Computed properties of Th2CuAgAs2O2 (P-4m2)

This crystal was derived from ThCuAsO (P4/nmm) by replacing 50% of the Cu by Ag in an ordered pattern.

Structure relaxed by r2SCAN in the program VASP. Relaxed separately: PBEsol (VASP), the machine-learned potential SevenNet-l3i5 and OFR2 (VASP).

Computing times, on virtual CPUs of a shared AMD EPYC server
Method | k-points | One run
r2SCAN (VASP) | 9×9×4 | 3.4 min on 6 CPUs
PBEsol (VASP) | 9×9×4 | 2.3 min on 2 CPUs
TPSS (VASP) | 9×9×4 | 11 min on 2 CPUs
OFR2 (VASP) | 9×9×4 | 3 min on 6 CPUs
HSE06 (VASP) | 8×8×4 | 27 min on 16 CPUs
SevenNet-l3i5 | n/a | under 1 s on 1 CPU
One run is the wall time to compute the 8-atom cell from scratch, at fixed geometry with those k-points, plus any analysis of its bands, orbitals and charges, which differs between methods. HSE06 (VASP) takes its exact exchange from every second k-point along each axis.

Optical values are for the mean permittivity over polarisations, from direct transitions, broadened by 0.1 eV or more, and lack excitons, local fields and phonons. They have a k-mesh of their own (14×14×6), which can leave them a few per cent off. In tests on known crystals, the index and extinction at 193 nm were typically 0.1 off, and at times 0.6. OFR2 is an orbital-free form of r2SCAN, made for metals, which takes the density's Laplacian in place of the kinetic energy density. The density of states is a broadened average over interpolated bands, and can be 20% or more from the value at the Fermi level itself. The k-mesh alone can make changes of about 3% in the density of states, so its trend here is hardly resolved.

Tetragonal, P-4m2 (No. 115), with a = 3.996 Å, c = 8.775 Å
O 1d (0, 0, 1/2), 1c (1/2, 1/2, 1/2)
Ag 1a (0, 0, 0)
Cu 1b (1/2, 1/2, 0)
As 2g (1/2, 0, 0.193)
Th 2g (0, 1/2, 0.346)

Property | Method and value
Formation energy (eV/atom) | r2SCAN gives −2.085, PBEsol gives −1.933, SevenNet-l3i5 gives −1.851
Volume per atom (Å³) | r2SCAN gives 17.51, PBEsol gives 16.91, SevenNet-l3i5 gives 17.65, OFR2 gives 17.08
Reflectance at 589 nm (%) | r2SCAN gives 44.2, PBEsol gives 47.1, OFR2 gives 46.7
Refractive index at 589 nm | r2SCAN gives 4.62, PBEsol gives 4.57, OFR2 gives 4.68
Extinction coefficient at 193 nm | r2SCAN gives 1.61, PBEsol gives 1.86, OFR2 gives 1.71
Density of states within 0.4 eV of E_F (states/eV per atom) | r2SCAN gives 0.03, PBEsol gives 0.05, OFR2 gives 0.04

It has no band gap in r2SCAN.

At 0 K, SevenNet-l3i5 finds almost no stiffness against one strain.